Co4HfZrGe4 (Cmmm)

This crystal was modelled from Co4HfZrSi4 (Cmmm; itself made from Co2HfSi2 by substitution) by replacing Si by Ge.

GPAW relaxed the cell in PBEsol, with GPAW's PBE PAW data sets, plane waves to 650 eV, Gaussian smearing of 0.1 eV. That geometry also served for LAK (VASP). A copy was also relaxed with the machine-learned potential MACE-MPA-0 and PBE (VASP).

Computing times, on virtual CPUs of a shared server
Method | k-points | One run
PBEsol (GPAW) | 7×7×6 | 2.7 min on 6 CPUs
PBE (VASP) | 7×7×6 | not given
LAK (VASP) | 7×7×6 | not given
MACE-MPA-0 | n/a | under 1 s on 1 CPU
One run is the wall time to compute the 10-atom cell from scratch, at fixed geometry with those k-points, plus any analysis of its bands, orbitals and charges, which differs between methods.

The density of states is a broadened average over interpolated bands, and can be 20% or more from the value at the Fermi level itself. The properties listed below are for a state with no moment on Co.

data_Co4HfZrGe4
_symmetry_space_group_name_H-M 'Cmmm'
_symmetry_Int_Tables_number 65
_cell_length_a 5.339
_cell_length_b 9.95
_cell_length_c 5.338
_cell_angle_alpha 90
_cell_angle_beta 90
_cell_angle_gamma 90
loop_
_atom_site_label
_atom_site_fract_x
_atom_site_fract_y
_atom_site_fract_z
Ge1 0 0.3789 0
Ge2 0 0.1214 0.5
Co1 0.25 0.25 0.2496
Zr1 0 0.5 0.5
Hf1 0 0 0

Property | Method and value
Formation energy (eV/atom) | PBEsol gives −0.521, MACE-MPA-0 gives −0.452, PBE gives −0.445
Volume per atom (Å³) | PBEsol gives 14.18, MACE-MPA-0 gives 14.62, PBE gives 14.69
Bulk modulus (GPa) | MACE-MPA-0 gives 174
Density of states within 0.4 eV of E_F (states/eV per atom) | PBEsol gives 0.69, LAK gives 0.51, PBE gives 0.73

It has no band gap in PBEsol, and the states at the Fermi level are mainly Co d.

At 0 K, MACE-MPA-0 finds no imaginary vibration in a supercell of 80 atoms.